Crystal record: AgTlSe2 (I-42d)

This crystal was derived from AgInSe2 (P3m1; itself made from CdSe by substitution) by replacing In by Tl, then relaxing it anew from a structure of space group I-42d.

Method
Structure relaxed by PBEsol in the program VASP. Relaxed separately: the machine-learned potential PET-OMat-S.

Computing times, on virtual CPUs of a shared server
Method | k-points | One run
PBEsol (VASP) | 9×9×9 | 4.3 min on 2 CPUs
PET-OMat-S | n/a | under 1 s on 1 CPU
One run is the wall time to compute the 8-atom cell from scratch, at fixed geometry with those k-points, plus any analysis of its bands, orbitals and charges, which differs between methods.

Structure
The crystal is tetragonal (I-42d). Its primitive cell in fractional coordinates:
a, b, c = 7.485, 7.485, 7.485 Å; α, β, γ = 131.95°, 131.95°, 70.31°
Se 0.6389 0.625 0.5139
Se 0.375 0.8889 0.0139
Se 0.1111 0.125 0.4861
Se 0.875 0.3611 0.9861
Ag 0 0 0
Ag 0.75 0.25 0.5
Tl 0.25 0.75 0.5
Tl 0.5 0.5 0

Tl has 4 Se at 2.69 Å; Ag has 4 Se at 2.59 Å.

Stability
At 0 K, PET-OMat-S finds no imaginary vibration in a supercell of 64 atoms.

Properties
Formation energy (eV/atom): PBEsol gives −0.149, PET-OMat-S gives −0.201
Volume per atom (Å³): PBEsol gives 28.42, PET-OMat-S gives 30.29
Bulk modulus (GPa): PET-OMat-S gives 40

It has no band gap in PBEsol.